Relaxed structures: Y2Cu2P3

One point defect at a time was put into Y2Cu2P3: P vacancy (4-fold site); P-on-Cu antisite (site 2 of 2). The perfect cell has 28 atoms. Its lattice was held, and the atoms relaxed.

Y2Cu2P3 (P-1), relaxed in r2SCAN:
{"group": "P-1", "cell": {"a": 3.942, "b": 7.514, "c": 9.034, "alpha": 91.82, "beta": 102.6, "gamma": 105.2}, "sites": [["Cu", "2i", 0.0654, 0.9793, 0.1511], ["Cu", "2i", 0.2715, 0.7244, 0.8184], ["P", "2i", 0.0476, 0.4718, 0.6234], ["P", "2i", 0.1514, 0.2647, 0.0382], ["P", "2i", 0.3512, 0.01, 0.6927], ["Y", "2i", 0.3351, 0.2281, 0.442], ["Y", "2i", 0.3953, 0.6327, 0.1579]]}

Y2Cu2P3 (P-1), relaxed in PBEsol:
{"group": "P-1", "cell": {"a": 3.897, "b": 7.421, "c": 8.936, "alpha": 91.56, "beta": 102.59, "gamma": 105.21}, "sites": [["Cu", "2i", 0.0654, 0.9775, 0.1528], ["Cu", "2i", 0.27, 0.722, 0.8178], ["P", "2i", 0.0463, 0.4687, 0.624], ["P", "2i", 0.1511, 0.2636, 0.0387], ["P", "2i", 0.3513, 0.0107, 0.6925], ["Y", "2i", 0.3367, 0.232, 0.4413], ["Y", "2i", 0.3952, 0.6312, 0.1589]]}

A neutral P vacancy (4-fold site) in Y2Cu2P3 (P-1), 28-atom cell, relaxed in r2SCAN:
27
Lattice="-7.2511 -1.9716 -0.011 -0.0005 -7.8846 0.0004 0.8197 -1.9715 8.7787" pbc="T T T"
P -1.8 -7.881 0.299
P -1.91 -3.935 0.316
Cu -6.949 -9.854 1.32
Cu -6.987 -5.915 1.315
Y -4.406 -7.845 1.423
Y -4.441 -3.982 1.428
Cu -1.824 -5.912 1.576
Cu -1.91 -1.96 1.557
P -6.914 -7.894 2.666
P -6.938 -3.931 2.655
P -3.504 -5.911 3.266
P -3.551 -1.973 3.252
Y -1.296 -7.898 3.888
Y -1.296 -3.925 3.862
Y -5.147 -7.9 4.876
Y -5.134 -3.933 4.884
P -2.97 -9.868 5.504
P -2.974 -5.902 5.495
P 0.496 -7.91 6.104
P 0.478 -3.916 6.104
Cu -4.653 -9.879 7.198
Cu -4.662 -5.917 7.177
Y -2 -7.893 7.391
Cu 0.536 -5.911 7.442
Y -1.967 -3.928 7.365
Cu -6.455 -3.95 7.515
P -4.568 -7.891 8.435

A neutral P vacancy (4-fold site) in Y2Cu2P3 (P-1), 28-atom cell, relaxed in PBEsol:
27
Lattice="-7.1615 -1.949 0.0064 -0.0006 -7.7939 0.0007 0.7887 -1.9492 8.6853" pbc="T T T"
P -1.766 -7.791 0.302
P -1.879 -3.891 0.322
Cu -6.845 -9.738 1.334
Cu -6.891 -5.849 1.331
Y -4.347 -7.757 1.415
Y -4.386 -3.935 1.418
Cu -1.82 -5.846 1.569
Cu -1.894 -1.938 1.555
P -6.862 -3.886 2.643
P -6.833 -7.804 2.658
P -3.491 -5.843 3.236
P -3.535 -1.95 3.23
Y -1.31 -3.884 3.827
Y -1.313 -7.805 3.85
Y -5.075 -7.805 4.845
Y -5.068 -3.892 4.838
P -2.931 -5.834 5.449
P -2.926 -9.755 5.451
P 0.474 -7.826 6.038
P 0.452 -3.864 6.041
Cu -4.596 -9.775 7.13
Cu -4.605 -5.835 7.117
Y -2.003 -7.802 7.311
Cu 0.495 -5.844 7.345
Y -1.979 -3.884 7.293
Cu -6.399 -3.905 7.446
P -4.539 -7.802 8.35

A neutral P-on-Cu antisite (site 2 of 2) in Y2Cu2P3 (P-1), 28-atom cell, relaxed in r2SCAN:
28
Lattice="-7.2511 -1.9716 -0.011 -0.0005 -7.8846 0.0004 0.8197 -1.9715 8.7787" pbc="T T T"
P -1.777 -7.968 0.282
P -1.807 -3.951 0.373
Cu -6.912 -9.812 1.309
Y -4.416 -7.845 1.336
Cu -6.902 -5.925 1.316
Y -4.494 -3.959 1.356
Cu -1.829 -1.985 1.576
P -2.441 -5.88 1.791
P -6.752 -7.877 2.692
P -6.909 -3.926 2.681
P -3.478 -1.966 3.287
P -3.802 -5.872 3.516
Y -1.31 -7.798 3.767
Y -1.289 -4.007 3.786
Y -5.104 -7.917 4.918
Y -5.164 -3.905 4.907
P -2.865 -9.876 5.453
P -2.852 -5.915 5.548
P 0.472 -7.881 6.058
P 0.503 -3.961 6.072
Cu -4.558 -9.869 7.156
Cu -4.551 -5.89 7.174
Y -1.95 -7.908 7.375
Cu 0.556 -5.931 7.449
Y -1.957 -3.966 7.358
Cu 0.599 -1.985 7.421
P -4.552 -7.88 8.37
P -4.504 -3.934 8.427

A neutral P-on-Cu antisite (site 2 of 2) in Y2Cu2P3 (P-1), 28-atom cell, relaxed in PBEsol:
28
Lattice="-7.1615 -1.949 0.0064 -0.0006 -7.7939 0.0007 0.7887 -1.9492 8.6853" pbc="T T T"
P -1.742 -7.826 0.338
P -1.768 -3.892 0.357
Y -4.378 -7.757 1.349
Cu -6.794 -9.722 1.363
Cu -6.802 -5.853 1.354
Y -4.415 -3.936 1.371
P -2.316 -5.834 1.61
Cu -1.845 -1.955 1.581
P -6.687 -7.787 2.699
P -6.828 -3.895 2.682
P -3.491 -1.955 3.257
P -3.71 -5.835 3.446
Y -1.351 -7.71 3.731
Y -1.336 -3.975 3.745
Y -5.021 -7.811 4.893
Y -5.068 -3.884 4.871
P -2.819 -9.755 5.408
P -2.844 -5.834 5.514
P 0.448 -7.794 5.979
P 0.468 -3.898 6.009
Cu -4.508 -9.764 7.092
Cu -4.523 -5.825 7.135
Y -1.974 -7.797 7.283
Cu 0.512 -5.861 7.337
Y -1.971 -3.903 7.282
Cu 0.556 -1.937 7.342
P -4.539 -7.797 8.299
P -4.478 -3.896 8.366
